Relaxed structures: MgZnO2

One point defect at a time was put into MgZnO2: O vacancy (site 5 of 6); Mg vacancy (site 1 of 3); Zn vacancy (site 3 of 3). The perfect cell has 48 atoms. Its lattice was held, and the atoms relaxed.

A neutral O vacancy (site 5 of 6) in MgZnO2 (P3m1), 48-atom cell, relaxed in r2SCAN:
{"group": "P3m1", "cell": {"a": 5.997, "c": 14.651}, "sites": [["Mg", "1a", 0, 0, 0.6639], ["Mg", "1b", "1/3", "2/3", 0.333], ["Mg", "1b", "1/3", "2/3", 0.8282], ["Mg", "3d", 0.0029, 0.5015, 0.6621], ["Mg", "3d", 0.3343, 0.1672, 0.8278], ["Mg", "3d", 0.3422, 0.1711, 0.329], ["O", "1a", 0, 0, 0.9097], ["O", "1b", "1/3", "2/3", 0.0812], ["O", "1b", "1/3", "2/3", 0.5788], ["O", "1c", "2/3", "1/3", 0.2475], ["O", "1c", "2/3", "1/3", 0.7473], ["O", "3d", 0.0004, 0.5002, 0.9105], ["O", "3d", 0.1653, 0.3306, 0.2515], ["O", "3d", 0.167, 0.3341, 0.7466], ["O", "3d", 0.3327, 0.1663, 0.0801], ["O", "3d", 0.3363, 0.1681, 0.5848], ["O", "3d", 0.5016, 0.0032, 0.4103], ["Zn", "1a", 0, 0, 0.1641], ["Zn", "1c", "2/3", "1/3", 0.4992], ["Zn", "1c", "2/3", "1/3", 0.9946], ["Zn", "3d", 0.0013, 0.5006, 0.1631], ["Zn", "3d", 0.156, 0.312, 0.4935], ["Zn", "3d", 0.1662, 0.3324, 0.9942]]}

A neutral O vacancy (site 5 of 6) in MgZnO2 (P3m1), 48-atom cell, relaxed in PBEsol:
{"group": "P3m1", "cell": {"a": 6.005, "c": 14.643}, "sites": [["Mg", "1a", 0, 0, 0.6637], ["Mg", "1b", "1/3", "2/3", 0.3329], ["Mg", "1b", "1/3", "2/3", 0.8286], ["Mg", "3d", 0.0031, 0.5015, 0.6619], ["Mg", "3d", 0.3343, 0.1672, 0.8281], ["Mg", "3d", 0.3416, 0.1708, 0.329], ["O", "1a", 0, 0, 0.9099], ["O", "1b", "1/3", "2/3", 0.0813], ["O", "1b", "1/3", "2/3", 0.5782], ["O", "1c", "2/3", "1/3", 0.2472], ["O", "1c", "2/3", "1/3", 0.7472], ["O", "3d", 0.0004, 0.5002, 0.9109], ["O", "3d", 0.1653, 0.3307, 0.2513], ["O", "3d", 0.1671, 0.3341, 0.7466], ["O", "3d", 0.3326, 0.1663, 0.0801], ["O", "3d", 0.3361, 0.1681, 0.5844], ["O", "3d", 0.5016, 0.0032, 0.4106], ["Zn", "1a", 0, 0, 0.1641], ["Zn", "1c", "2/3", "1/3", 0.4988], ["Zn", "1c", "2/3", "1/3", 0.9949], ["Zn", "3d", 0.0013, 0.5006, 0.1631], ["Zn", "3d", 0.156, 0.3121, 0.4934], ["Zn", "3d", 0.1662, 0.3324, 0.9945]]}

A neutral Mg vacancy (site 1 of 3) in MgZnO2 (P3m1), 48-atom cell, spin-polarized, relaxed in r2SCAN:
{"group": "P3m1", "cell": {"a": 5.997, "c": 14.651}, "sites": [["Mg", "1c", "2/3", "1/3", 0.3315], ["Mg", "1c", "2/3", "1/3", 0.8315], ["Mg", "3d", 0.1674, 0.3349, 0.3306], ["Mg", "3d", 0.1705, 0.3409, 0.8226], ["Mg", "3d", 0.3372, 0.1686, 0.6658], ["O", "1a", 0, 0, 0.2489], ["O", "1a", 0, 0, 0.7452], ["O", "1b", "1/3", "2/3", 0.4124], ["O", "1b", "1/3", "2/3", 0.9099], ["O", "1c", "2/3", "1/3", 0.0807], ["O", "1c", "2/3", "1/3", 0.5813], ["O", "3d", 0, 0.5, 0.2497], ["O", "3d", 0.1548, 0.3095, 0.5748], ["O", "3d", 0.1672, 0.3345, 0.0802], ["O", "3d", 0.3312, 0.1656, 0.4108], ["O", "3d", 0.3318, 0.1659, 0.9122], ["O", "3d", 0.5083, 0.0167, 0.75], ["Zn", "1a", 0, 0, 0.4923], ["Zn", "1a", 0, 0, 0.9921], ["Zn", "1b", "1/3", "2/3", 0.1637], ["Zn", "3d", 0.0011, 0.5006, 0.9935], ["Zn", "3d", 0.006, 0.503, 0.5019], ["Zn", "3d", 0.3331, 0.1665, 0.1637]]}

A neutral Mg vacancy (site 1 of 3) in MgZnO2 (P3m1), 48-atom cell, spin-polarized, relaxed in PBEsol:
{"group": "P3m1", "cell": {"a": 6.005, "c": 14.643}, "sites": [["Mg", "1b", "1/3", "2/3", 0.3318], ["Mg", "1b", "1/3", "2/3", 0.8317], ["Mg", "3d", 0.0034, 0.5017, 0.6649], ["Mg", "3d", 0.3258, 0.1629, 0.8226], ["Mg", "3d", 0.3319, 0.1659, 0.3309], ["O", "1a", 0, 0, 0.4117], ["O", "1a", 0, 0, 0.9107], ["O", "1b", "1/3", "2/3", 0.0805], ["O", "1b", "1/3", "2/3", 0.581], ["O", "1c", "2/3", "1/3", 0.2483], ["O", "1c", "2/3", "1/3", 0.7453], ["O", "3d", 0.1667, 0.3333, 0.249], ["O", "3d", 0.175, 0.35, 0.7503], ["O", "3d", 0.3322, 0.1661, 0.0802], ["O", "3d", 0.3555, 0.1777, 0.5745], ["O", "3d", 0.5006, 0.0012, 0.4104], ["O", "3d", 0.501, 0.002, 0.9128], ["Zn", "1a", 0, 0, 0.164], ["Zn", "1c", "2/3", "1/3", 0.4927], ["Zn", "1c", "2/3", "1/3", 0.9925], ["Zn", "3d", 0.163, 0.326, 0.5023], ["Zn", "3d", 0.1661, 0.3322, 0.9938], ["Zn", "3d", 0.5001, 0.0001, 0.164]]}

A neutral Zn vacancy (site 3 of 3) in MgZnO2 (P3m1), 48-atom cell, spin-polarized, relaxed in r2SCAN:
{"group": "P3m1", "cell": {"a": 5.997, "c": 14.651}, "sites": [["Mg", "1a", 0, 0, 0.6628], ["Mg", "1b", "1/3", "2/3", 0.3326], ["Mg", "1b", "1/3", "2/3", 0.8295], ["Mg", "3d", 0.3261, 0.1631, 0.3253], ["Mg", "3d", 0.3323, 0.1662, 0.8286], ["Mg", "3d", 0.5001, 0.0002, 0.6627], ["O", "1a", 0, 0, 0.4096], ["O", "1a", 0, 0, 0.9115], ["O", "1b", "1/3", "2/3", 0.0779], ["O", "1b", "1/3", "2/3", 0.5827], ["O", "1c", "2/3", "1/3", 0.2479], ["O", "1c", "2/3", "1/3", 0.7462], ["O", "3d", 0.1666, 0.3332, 0.7468], ["O", "3d", 0.1751, 0.3501, 0.2507], ["O", "3d", 0.3324, 0.1662, 0.5824], ["O", "3d", 0.3546, 0.1773, 0.0741], ["O", "3d", 0.5006, 0.0012, 0.9102], ["O", "3d", 0.5011, 0.0022, 0.4121], ["Zn", "1c", "2/3", "1/3", 0.4943], ["Zn", "1c", "2/3", "1/3", 0.9918], ["Zn", "3d", 0.0044, 0.5022, 0.1672], ["Zn", "3d", 0.1632, 0.3264, 0.0006], ["Zn", "3d", 0.1664, 0.3328, 0.4957]]}

A neutral Zn vacancy (site 3 of 3) in MgZnO2 (P3m1), 48-atom cell, spin-polarized, relaxed in PBEsol:
{"group": "P3m1", "cell": {"a": 6.005, "c": 14.643}, "sites": [["Mg", "1a", 0, 0, 0.6627], ["Mg", "1b", "1/3", "2/3", 0.3321], ["Mg", "1b", "1/3", "2/3", 0.8301], ["Mg", "3d", 0.3263, 0.1631, 0.3248], ["Mg", "3d", 0.3326, 0.1663, 0.8292], ["Mg", "3d", 0.5001, 0.0001, 0.6626], ["O", "1a", 0, 0, 0.4094], ["O", "1a", 0, 0, 0.912], ["O", "1b", "1/3", "2/3", 0.0778], ["O", "1b", "1/3", "2/3", 0.5822], ["O", "1c", "2/3", "1/3", 0.2478], ["O", "1c", "2/3", "1/3", 0.7462], ["O", "3d", 0.1665, 0.3331, 0.7467], ["O", "3d", 0.1752, 0.3503, 0.2501], ["O", "3d", 0.3324, 0.1662, 0.5819], ["O", "3d", 0.3534, 0.1767, 0.0749], ["O", "3d", 0.5, 0.0001, 0.9108], ["O", "3d", 0.5012, 0.0024, 0.4121], ["Zn", "1c", "2/3", "1/3", 0.4941], ["Zn", "1c", "2/3", "1/3", 0.9925], ["Zn", "3d", 0.0037, 0.5019, 0.1666], ["Zn", "3d", 0.1627, 0.3255, 0.0012], ["Zn", "3d", 0.1664, 0.3328, 0.4955]]}
